Relaxed structures: Sc6Ir5

In Sc6Ir5, a fraction x of the Ir atoms was replaced by Ru. Every composition used one cell of 11 atoms with 5 of these sites, and the atoms and the lattice relaxed.

Sc6Ir5 (Immm), relaxed in PBEsol (our DFT code):
{"group": "Immm", "cell": {"a": 4.529, "b": 6.247, "c": 13.568}, "sites": [["Ir", "2b", 0, 0.5, 0.5], ["Ir", "4i", 0, 0, 0.1646], ["Ir", "4j", 0, 0.5, 0.1707], ["Sc", "4g", 0, 0.2574, 0], ["Sc", "8l", 0, 0.2449, 0.3357]]}

Sc6Ir5 (Immm), relaxed in BEEF-vdW (VASP):
{"group": "Immm", "cell": {"a": 4.593, "b": 6.337, "c": 13.772}, "sites": [["Ir", "2b", 0, 0.5, 0.5], ["Ir", "4i", 0, 0, 0.1648], ["Ir", "4j", 0, 0.5, 0.1697], ["Sc", "4g", 0, 0.257, 0], ["Sc", "8l", 0, 0.2453, 0.3353]]}

Sc6Ir5 (Immm), relaxed in r2SCAN+SOC (our DFT code):
{"group": "Immm", "cell": {"a": 4.561, "b": 6.292, "c": 13.673}, "sites": [["Ir", "2b", 0, 0.5, 0.5], ["Ir", "4i", 0, 0, 0.1645], ["Ir", "4j", 0, 0.5, 0.1701], ["Sc", "4g", 0, 0.2573, 0], ["Sc", "8l", 0, 0.2451, 0.3352]]}

Sc6Ir5 (Immm), relaxed in HSE06 (our DFT code):
{"group": "Immm", "cell": {"a": 4.566, "b": 6.269, "c": 13.665}, "sites": [["Ir", "2b", 0, 0.5, 0.5], ["Ir", "4i", 0, 0, 0.1642], ["Ir", "4j", 0, 0.5, 0.1705], ["Sc", "4g", 0, 0.2581, 0], ["Sc", "8l", 0, 0.2449, 0.3348]]}

Sc6RuIr4 (Immm), relaxed in PBEsol (our DFT code):
{"group": "Immm", "cell": {"a": 4.535, "b": 6.228, "c": 13.537}, "sites": [["Ir", "4i", 0, 0, 0.1647], ["Ir", "4j", 0, 0.5, 0.1706], ["Ru", "2b", 0, 0.5, 0.5], ["Sc", "4g", 0, 0.255, 0], ["Sc", "8l", 0, 0.2465, 0.3362]]}

Sc6RuIr4 (Immm), relaxed in BEEF-vdW (VASP):
{"group": "Immm", "cell": {"a": 4.597, "b": 6.323, "c": 13.743}, "sites": [["Ir", "4i", 0, 0, 0.1646], ["Ir", "4j", 0, 0.5, 0.1698], ["Ru", "2b", 0, 0.5, 0.5], ["Sc", "4g", 0, 0.2548, 0], ["Sc", "8l", 0, 0.2467, 0.3358]]}

Sc6RuIr4 (Immm), relaxed in r2SCAN+SOC (our DFT code):
{"group": "Immm", "cell": {"a": 4.569, "b": 6.27, "c": 13.656}, "sites": [["Ir", "4i", 0, 0, 0.1644], ["Ir", "4j", 0, 0.5, 0.17], ["Ru", "2b", 0, 0.5, 0.5], ["Sc", "4g", 0, 0.2547, 0], ["Sc", "8l", 0, 0.2467, 0.3355]]}

Sc6RuIr4 (Immm), relaxed in HSE06 (our DFT code):
{"group": "Immm", "cell": {"a": 4.564, "b": 6.259, "c": 13.641}, "sites": [["Ir", "4i", 0, 0, 0.1643], ["Ir", "4j", 0, 0.5, 0.1704], ["Ru", "2b", 0, 0.5, 0.5], ["Sc", "4g", 0, 0.2551, 0], ["Sc", "8l", 0, 0.2467, 0.3355]]}

Sc6Ru3Ir2 (Immm), relaxed in PBEsol (our DFT code):
{"group": "Immm", "cell": {"a": 4.512, "b": 6.273, "c": 13.428}, "sites": [["Ir", "4i", 0, 0, 0.1639], ["Ru", "2b", 0, 0.5, 0.5], ["Ru", "4j", 0, 0.5, 0.1707], ["Sc", "4g", 0, 0.2543, 0], ["Sc", "8l", 0, 0.2474, 0.3344]]}

Sc6Ru3Ir2 (Immm), relaxed in BEEF-vdW (VASP):
{"group": "Immm", "cell": {"a": 4.578, "b": 6.369, "c": 13.643}, "sites": [["Ir", "4i", 0, 0, 0.164], ["Ru", "2b", 0, 0.5, 0.5], ["Ru", "4j", 0, 0.5, 0.17], ["Sc", "4g", 0, 0.254, 0], ["Sc", "8l", 0, 0.2476, 0.3342]]}

Sc6Ru3Ir2 (Immm), relaxed in r2SCAN+SOC (our DFT code):
{"group": "Immm", "cell": {"a": 4.545, "b": 6.334, "c": 13.537}, "sites": [["Ir", "4i", 0, 0, 0.1639], ["Ru", "2b", 0, 0.5, 0.5], ["Ru", "4j", 0, 0.5, 0.1698], ["Sc", "4g", 0, 0.2534, 0], ["Sc", "8l", 0, 0.248, 0.3339]]}

Sc6Ru3Ir2 (Immm), relaxed in HSE06 (our DFT code):
{"group": "Immm", "cell": {"a": 4.538, "b": 6.342, "c": 13.489}, "sites": [["Ir", "4i", 0, 0, 0.1639], ["Ru", "2b", 0, 0.5, 0.5], ["Ru", "4j", 0, 0.5, 0.17], ["Sc", "4g", 0, 0.2528, 0], ["Sc", "8l", 0, 0.2484, 0.3338]]}

Sc6Ru4Ir (Imm2), relaxed in PBEsol (our DFT code):
{"group": "Imm2", "cell": {"a": 4.506, "b": 6.305, "c": 13.35}, "sites": [["Ir", "2a", 0, 0, 0.8358], ["Ru", "2a", 0, 0, 0.1637], ["Ru", "2b", 0, 0.5, 0.1709], ["Ru", "2b", 0, 0.5, 0.4988], ["Ru", "2b", 0, 0.5, 0.8305], ["Sc", "4d", 0, 0.248, 0.3332], ["Sc", "4d", 0, 0.2504, 0.6656], ["Sc", "4d", 0, 0.2513, 0.0013]]}

Sc6Ru4Ir (Imm2), relaxed in BEEF-vdW (VASP):
{"group": "Imm2", "cell": {"a": 4.574, "b": 6.404, "c": 13.567}, "sites": [["Ir", "2a", 0, 0, 0.8358], ["Ru", "2a", 0, 0, 0.1639], ["Ru", "2b", 0, 0.5, 0.1699], ["Ru", "2b", 0, 0.5, 0.499], ["Ru", "2b", 0, 0.5, 0.8312], ["Sc", "4d", 0, 0.2484, 0.3329], ["Sc", "4d", 0, 0.2505, 0.6659], ["Sc", "4d", 0, 0.2508, 0.0013]]}

Sc6Ru4Ir (Imm2), relaxed in r2SCAN+SOC (our DFT code):
{"group": "Imm2", "cell": {"a": 4.54, "b": 6.369, "c": 13.467}, "sites": [["Ir", "2a", 0, 0, 0.8357], ["Ru", "2a", 0, 0, 0.1639], ["Ru", "2b", 0, 0.5, 0.17], ["Ru", "2b", 0, 0.5, 0.4989], ["Ru", "2b", 0, 0.5, 0.8314], ["Sc", "4d", 0, 0.2491, 0.3326], ["Sc", "4d", 0, 0.2498, 0.0014], ["Sc", "4d", 0, 0.251, 0.6661]]}

Sc6Ru4Ir (Imm2), relaxed in HSE06 (our DFT code):
{"group": "Imm2", "cell": {"a": 4.542, "b": 6.376, "c": 13.404}, "sites": [["Ir", "2a", 0, 0, 0.8355], ["Ru", "2a", 0, 0, 0.1643], ["Ru", "2b", 0, 0.5, 0.1697], ["Ru", "2b", 0, 0.5, 0.4987], ["Ru", "2b", 0, 0.5, 0.8316], ["Sc", "4d", 0, 0.2485, 0.0016], ["Sc", "4d", 0, 0.2499, 0.3324], ["Sc", "4d", 0, 0.2518, 0.6661]]}

Sc6Ru5 (Immm), relaxed in PBEsol (our DFT code):
{"group": "Immm", "cell": {"a": 4.501, "b": 6.319, "c": 13.308}, "sites": [["Ru", "2b", 0, 0.5, 0.5], ["Ru", "4i", 0, 0, 0.1642], ["Ru", "4j", 0, 0.5, 0.1698], ["Sc", "4g", 0, 0.2484, 0], ["Sc", "8l", 0, 0.2506, 0.3333]]}

Sc6Ru5 (Immm), relaxed in BEEF-vdW (VASP):
{"group": "Immm", "cell": {"a": 4.565, "b": 6.425, "c": 13.539}, "sites": [["Ru", "2b", 0, 0.5, 0.5], ["Ru", "4i", 0, 0, 0.1644], ["Ru", "4j", 0, 0.5, 0.1688], ["Sc", "4g", 0, 0.2475, 0], ["Sc", "8l", 0, 0.2511, 0.333]]}

Sc6Ru5 (Immm), relaxed in r2SCAN+SOC (our DFT code):
{"group": "Immm", "cell": {"a": 4.528, "b": 6.394, "c": 13.443}, "sites": [["Ru", "2b", 0, 0.5, 0.5], ["Ru", "4i", 0, 0, 0.1646], ["Ru", "4j", 0, 0.5, 0.1686], ["Sc", "4g", 0, 0.246, 0], ["Sc", "8l", 0, 0.2519, 0.3325]]}

Sc6Ru5 (Immm), relaxed in HSE06 (our DFT code):
{"group": "Immm", "cell": {"a": 4.504, "b": 6.417, "c": 13.457}, "sites": [["Ru", "2b", 0, 0.5, 0.5], ["Ru", "4i", 0, 0, 0.1648], ["Ru", "4j", 0, 0.5, 0.1681], ["Sc", "4g", 0, 0.2434, 0], ["Sc", "8l", 0, 0.2533, 0.3321]]}
